Relaxed structures: ZrSe3

Biaxial strain was applied to a sheet of ZrSe3 in its plane. Positive strain is tensile. Only the atoms relaxed in the strained cells.

A sheet of ZrSe3, +1.2% biaxial strain in its plane, relaxed in r2SCAN (VASP):
8
Lattice="5.5512 0 0 0 3.8241 0 0 0 19.2897" pbc="T T F"
Se 2.364 0.956 6.564
Se 4.709 0.956 6.564
Zr 3.536 2.868 8.185
Se 0.761 2.868 9.137
Se 3.536 0.956 10.152
Zr 0.761 0.956 11.105
Se 1.933 2.868 12.726
Se 5.14 2.868 12.726

A sheet of ZrSe3, +1.2% biaxial strain in its plane, relaxed in PBEsol (VASP):
8
Lattice="5.4189 0 0 0 3.7698 0 0 0 19.2897" pbc="T T F"
Se 2.264 0.942 6.593
Se 4.64 0.942 6.593
Zr 3.452 2.827 8.185
Se 0.743 2.827 9.127
Se 3.452 0.942 10.163
Zr 0.743 0.942 11.105
Se 1.93 2.827 12.697
Se 4.974 2.827 12.697

A sheet of ZrSe3, +1.2% biaxial strain in its plane, relaxed in LDA (Quantum ESPRESSO):
8
Lattice="5.3464 0 0 0 3.7307 0 0 0 19.2897" pbc="T T F"
Se 2.218 0.933 6.612
Se 4.594 0.933 6.612
Zr 3.406 2.798 8.186
Se 0.733 2.798 9.129
Se 3.406 0.933 10.161
Zr 0.733 0.933 11.104
Se 1.921 2.798 12.678
Se 4.891 2.798 12.678

A sheet of ZrSe3, +2.4% biaxial strain in its plane, relaxed in r2SCAN (VASP):
8
Lattice="5.617 0 0 0 3.8694 0 0 0 19.2897" pbc="T T F"
Se 2.407 0.967 6.59
Se 4.75 0.967 6.59
Zr 3.578 2.902 8.199
Se 0.77 2.902 9.138
Se 3.578 0.967 10.152
Zr 0.77 0.967 11.091
Se 1.941 2.902 12.7
Se 5.215 2.902 12.7

A sheet of ZrSe3, +2.4% biaxial strain in its plane, relaxed in PBEsol (VASP):
8
Lattice="5.4832 0 0 0 3.8145 0 0 0 19.2897" pbc="T T F"
Se 2.307 0.954 6.62
Se 4.679 0.954 6.62
Zr 3.493 2.861 8.2
Se 0.751 2.861 9.126
Se 3.493 0.954 10.164
Zr 0.751 0.954 11.09
Se 1.937 2.861 12.67
Se 5.049 2.861 12.67

A sheet of ZrSe3, +2.4% biaxial strain in its plane, relaxed in LDA (Quantum ESPRESSO):
8
Lattice="5.4098 0 0 0 3.7749 0 0 0 19.2897" pbc="T T F"
Se 2.262 0.944 6.64
Se 4.631 0.944 6.64
Zr 3.446 2.831 8.204
Se 0.741 2.831 9.127
Se 3.446 0.944 10.163
Zr 0.741 0.944 11.086
Se 1.926 2.831 12.65
Se 4.967 2.831 12.65

A sheet of ZrSe3, +4.8% biaxial strain in its plane, relaxed in r2SCAN (VASP):
8
Lattice="5.7486 0 0 0 3.9601 0 0 0 19.2897" pbc="T T F"
Se 2.492 0.99 6.64
Se 4.833 0.99 6.64
Zr 3.662 2.97 8.225
Se 0.788 2.97 9.138
Se 3.662 0.99 10.151
Zr 0.788 0.99 11.064
Se 1.958 2.97 12.65
Se 5.366 2.97 12.65

A sheet of ZrSe3, +4.8% biaxial strain in its plane, relaxed in PBEsol (VASP):
8
Lattice="5.6117 0 0 0 3.9039 0 0 0 19.2897" pbc="T T F"
Se 2.392 0.976 6.674
Se 4.757 0.976 6.674
Zr 3.575 2.928 8.23
Se 0.769 2.928 9.122
Se 3.575 0.976 10.167
Zr 0.769 0.976 11.06
Se 1.952 2.928 12.616
Se 5.198 2.928 12.616

A sheet of ZrSe3, +4.8% biaxial strain in its plane, relaxed in LDA (Quantum ESPRESSO):
8
Lattice="5.5366 0 0 0 3.8634 0 0 0 19.2897" pbc="T T F"
Se 2.346 0.966 6.695
Se 4.708 0.966 6.695
Zr 3.527 2.898 8.234
Se 0.759 2.898 9.123
Se 3.527 0.966 10.167
Zr 0.759 0.966 11.055
Se 1.939 2.898 12.595
Se 5.115 2.898 12.595
